Relaxed structures: La2CuSi3

In La2CuSi3, one La atom in 8 was replaced by Sr, Ba or Gd. All runs used one cell of 24 atoms, in which the atoms and the lattice relaxed.

La2CuSi3 (P-6m2), relaxed in PBEsol (VASP):
{"group": "P-6m2", "cell": {"a": 4.105, "c": 8.514}, "sites": [["Cu", "1c", "1/3", "2/3", 0], ["La", "2g", 0, 0, 0.2469], ["Si", "1d", "1/3", "2/3", 0.5], ["Si", "1e", "2/3", "1/3", 0], ["Si", "1f", "2/3", "1/3", 0.5]]}

Sr substituting for La in La2CuSi3 (P-6m2), 1 in 8, relaxed in PBEsol (VASP):
{"group": "P3m1", "cell": {"a": 8.198, "c": 8.601}, "sites": [["Cu", "1c", "2/3", "1/3", 0.9983], ["Cu", "3d", 0.1668, 0.3336, 0.9979], ["La", "1a", 0, 0, 0.7554], ["La", "3d", 0.0001, 0.5001, 0.7537], ["La", "3d", 0.5004, 0.0007, 0.2482], ["Si", "1b", "1/3", "2/3", 0.0034], ["Si", "1b", "1/3", "2/3", 0.4973], ["Si", "1c", "2/3", "1/3", 0.4996], ["Si", "3d", 0.167, 0.334, 0.5029], ["Si", "3d", 0.3349, 0.1674, 0.5013], ["Si", "3d", 0.3354, 0.1677, 0.9964], ["Sr", "1a", 0, 0, 0.2444]]}

Ba substituting for La in La2CuSi3 (P-6m2), 1 in 8, relaxed in PBEsol (VASP):
{"group": "P3m1", "cell": {"a": 8.216, "c": 8.679}, "sites": [["Ba", "1a", 0, 0, 0.2442], ["Cu", "1c", "2/3", "1/3", 0.9951], ["Cu", "3d", 0.1676, 0.3352, 0.9943], ["La", "1a", 0, 0, 0.7556], ["La", "3d", 0.5, 0.0001, 0.754], ["La", "3d", 0.5004, 0.0008, 0.2488], ["Si", "1b", "1/3", "2/3", 0.0054], ["Si", "1b", "1/3", "2/3", 0.4965], ["Si", "1c", "2/3", "1/3", 0.5013], ["Si", "3d", 0.1676, 0.3353, 0.5087], ["Si", "3d", 0.3357, 0.1678, 0.5028], ["Si", "3d", 0.3385, 0.1692, 0.992]]}
